Relaxed structures: ScGa2AlN4

In ScGa2AlN4, one Al atom in 4 was replaced by Co, Ge or Sn. All runs used one cell of 32 atoms, in which the atoms and the lattice relaxed.

ScGa2AlN4 (P-42m), relaxed in PBE:
{"group": "P-42m", "cell": {"a": 4.622, "c": 4.557}, "sites": [["Al", "1a", 0, 0, 0], ["Ga", "2f", 0, 0.5, 0.5], ["N", "4n", 0.2363, 0.2363, 0.7488], ["Sc", "1d", 0.5, 0.5, 0]]}

Co substituting for Al in ScGa2AlN4 (P-42m), 1 in 4, spin-polarized, relaxed in PBE:
{"group": "I-42m", "cell": {"a": 9.219, "c": 9.187}, "sites": [["Al", "2b", 0, 0, 0.5], ["Al", "4c", 0, 0.5, 0], ["Co", "2a", 0, 0, 0], ["Ga", "16j", 0.0012, 0.2512, 0.7469], ["N", "8i", 0.1177, 0.1177, 0.1332], ["N", "8i", 0.1198, 0.1198, 0.623], ["N", "16j", 0.1172, 0.3813, 0.875], ["Sc", "8i", 0.2463, 0.2463, 0.0002]]}

Ge substituting for Al in ScGa2AlN4 (P-42m), 1 in 4, spin-polarized, relaxed in PBE:
{"group": "I-42m", "cell": {"a": 9.303, "c": 9.121}, "sites": [["Al", "2b", 0, 0, 0.5], ["Al", "4c", 0, 0.5, 0], ["Ga", "16j", 0.0019, 0.2517, 0.7486], ["Ge", "2a", 0, 0, 0], ["N", "8i", 0.1179, 0.1179, 0.1251], ["N", "8i", 0.118, 0.118, 0.6256], ["N", "16j", 0.1182, 0.3815, 0.3748], ["Sc", "8i", 0.2485, 0.2485, 0.4992]]}

Sn substituting for Al in ScGa2AlN4 (P-42m), 1 in 4, spin-polarized, relaxed in PBE:
{"group": "I-42m", "cell": {"a": 9.343, "c": 9.227}, "sites": [["Al", "2b", 0, 0, 0.5], ["Al", "4c", 0, 0.5, 0], ["Ga", "16j", 0.001, 0.2548, 0.7456], ["N", "8i", 0.1176, 0.1176, 0.6251], ["N", "8i", 0.13, 0.13, 0.1389], ["N", "16j", 0.1159, 0.3814, 0.8762], ["Sc", "8i", 0.2465, 0.2465, 0.498], ["Sn", "2a", 0, 0, 0]]}
